Relaxed structures: Ba2TiSnO6

In Ba2TiSnO6, one O atom in 24 (site 5 of 5) was replaced by N, F or Cl. All runs used one cell of 40 atoms, in which the atoms and the lattice relaxed.

N substituting for O (site 5 of 5) in Ba2TiSnO6 (Pmm2), 1 in 24, spin-polarized, relaxed in PBE:
{"group": "Fmm2", "cell": {"a": 16.284, "b": 16.458, "c": 8.335}, "sites": [["Ba", "16e", 0.1209, 0.1254, 0.0391], ["Ba", "16e", 0.1218, 0.1269, 0.5408], ["N", "4a", 0, 0, 0.5275], ["O", "4a", 0, 0, 0.0222], ["O", "8b", 0.25, 0.25, 0.0357], ["O", "8c", 0, 0.1261, 0.7861], ["O", "8c", 0, 0.127, 0.2767], ["O", "8c", 0, 0.2482, 0.5214], ["O", "8d", 0.1196, 0, 0.293], ["O", "8d", 0.1203, 0, 0.7762], ["O", "8d", 0.2452, 0, 0.0369], ["O", "16e", 0.1209, 0.2498, 0.7817], ["O", "16e", 0.2496, 0.1247, 0.2864], ["Sn", "8b", 0.25, 0.25, 0.2863], ["Sn", "8d", 0.2497, 0, 0.7873], ["Ti", "4a", 0, 0, 0.2975], ["Ti", "4a", 0, 0, 0.7974], ["Ti", "8c", 0, 0.2492, 0.3023]]}

F substituting for O (site 5 of 5) in Ba2TiSnO6 (Pmm2), 1 in 24, spin-polarized, relaxed in PBE:
{"group": "Fmm2", "cell": {"a": 16.333, "b": 16.461, "c": 8.355}, "sites": [["Ba", "16e", 0.1216, 0.1256, 0.4615], ["Ba", "16e", 0.1229, 0.1277, 0.9621], ["F", "4a", 0, 0, 0.4639], ["O", "4a", 0, 0, 0.964], ["O", "8b", 0.25, 0.25, 0.4653], ["O", "8c", 0, 0.1239, 0.2118], ["O", "8c", 0, 0.124, 0.7158], ["O", "8c", 0, 0.2491, 0.477], ["O", "8d", 0.1183, 0, 0.7111], ["O", "8d", 0.1183, 0, 0.2169], ["O", "8d", 0.2489, 0, 0.9634], ["O", "16e", 0.1197, 0.2499, 0.2196], ["O", "16e", 0.25, 0.125, 0.2139], ["Sn", "8b", 0.25, 0.25, 0.2148], ["Sn", "8d", 0.2499, 0, 0.7131], ["Ti", "4a", 0, 0, 0.1933], ["Ti", "4a", 0, 0, 0.7335], ["Ti", "8c", 0, 0.2498, 0.6992]]}

Cl substituting for O (site 5 of 5) in Ba2TiSnO6 (Pmm2), 1 in 24, relaxed in PBE:
{"group": "Fmm2", "cell": {"a": 16.383, "b": 16.49, "c": 8.592}, "sites": [["Ba", "16e", 0.1237, 0.1275, 0.9614], ["Ba", "16e", 0.1276, 0.1306, 0.4589], ["Cl", "4a", 0, 0, 0.4651], ["O", "4a", 0, 0, 0.9644], ["O", "8b", 0.25, 0.25, 0.4648], ["O", "8c", 0, 0.1243, 0.2007], ["O", "8c", 0, 0.125, 0.7299], ["O", "8c", 0, 0.2442, 0.4835], ["O", "8d", 0.1182, 0, 0.7295], ["O", "8d", 0.1186, 0, 0.2001], ["O", "8d", 0.2435, 0, 0.463], ["O", "16e", 0.1194, 0.2498, 0.2205], ["O", "16e", 0.2498, 0.1254, 0.7134], ["Sn", "8b", 0.25, 0.25, 0.2138], ["Sn", "8d", 0.2497, 0, 0.7124], ["Ti", "4a", 0, 0, 0.1818], ["Ti", "4a", 0, 0, 0.7474], ["Ti", "8c", 0, 0.2488, 0.6945]]}
